Crystal record: ZnGeO2 (Cm)

ZnGeO2 was modelled from SnGeO2 (Cm; itself made from SnO by substitution) by replacing Sn by Zn.

How was it computed?
The geometry is from rev-vdW-DF2 (VASP, 520 eV cutoff) under symmetry constraints.

Computing times, on virtual CPUs of a shared server
Method | k-points | One run
rev-vdW-DF2 (VASP) | 12×12×4 | 2.4 min on 8 CPUs
One run is the wall time to compute the 8-atom cell from scratch, at fixed geometry with those k-points, plus any analysis of its bands, orbitals and charges, which differs between methods.

An atom moved by 0.8 Å as the cell relaxed, so its bonds may not be those that it was built with. The cell's proportions changed by 29% as it relaxed. A machine-learned potential finds that this structure, once disturbed, distorts and gains at least 157 meV per atom.

What does the calculation predict?
Property | rev-vdW-DF2
Band gap (eV) | 2.15
Formation energy (eV/atom) | −1.281
Volume per atom (Å³) | 13.34

In rev-vdW-DF2 the gap is indirect; the valence edge is mainly O p and Ge s.

Where are the atoms?
The crystal is monoclinic (Cm). Its primitive cell in extended XYZ format, in Å:
8
Lattice="2.49 -2.3262 -0.0829 2.49 2.3262 -0.0829 -0.57 0 9.2327" pbc="T T T"
O 2.207 0 8.914
O 2.291 0 5.191
O 0.546 0 1.438
O -0.35 0 6.96
Ge 4.144 0 4.79
Ge 2.417 0 1.702
Zn 4.205 0 8.731
Zn 1.657 0 7.007

Zn has 5 O at 1.92 to 2.38 Å; Ge has 4 O at 1.89 to 2.43 Å.